Crystal record: AuInS2 (P3m1)

The starting structure is that of MgSe (P6_3mc), with Se replaced by S and Mg replaced by equal parts of Au and In in one ordered arrangement.

Method
PBEsol: plane-wave DFT (GPAW), gave the structure
PET-MAD-S 1.6: machine-learned potential, relaxed for itself

Computing times, on virtual CPUs of a shared server
Method | k-points | One run
PBEsol (GPAW) | 11×11×6 | 2.3 min on 2 CPUs
r2SCAN (VASP) | 11×11×6 | not given
PET-MAD-S 1.6 | n/a | under 1 s on 1 CPU
One run is the wall time to compute the 4-atom cell from scratch, at fixed geometry with those k-points, plus any analysis of its bands, orbitals and charges, which differs between methods.

A machine-learned potential finds that this structure, once disturbed, distorts and gains at least 92 meV per atom. The density of states is a broadened average over interpolated bands, and can be 20% or more from the value at the Fermi level itself. The formation energy's elemental references include the S8 molecule. The Fermi velocity is from interpolated bands, which at times puts it 10 to 20% too low.

Structure
The crystal is trigonal (P3m1). Its primitive cell in extended XYZ format, in Å:
4
Lattice="4.1186 0 0 -2.0593 3.5668 0 0 0 6.6161" pbc="T T T"
S 0 0 5.8
S 2.059 1.189 2.638
In 2.059 1.189 0.171
Au 0 0 2.968

Stability
At 0 K, PET-MAD-S 1.6 finds a vibration that is very soft or unstable.

Properties
Property | PBEsol | PET-MAD-S 1.6
Formation energy (eV/atom) | −0.240 | −0.350
Volume per atom (Å³) | 24.30 | 24.49
Bulk modulus (GPa) | n/a | 48
Density of states at E_F (states/eV per atom) | 0.19 | n/a
Mean Fermi velocity (10⁵ m/s) | 3.8 | n/a

It has no band gap in PBEsol, and the states at the Fermi level are mainly S p and Au d.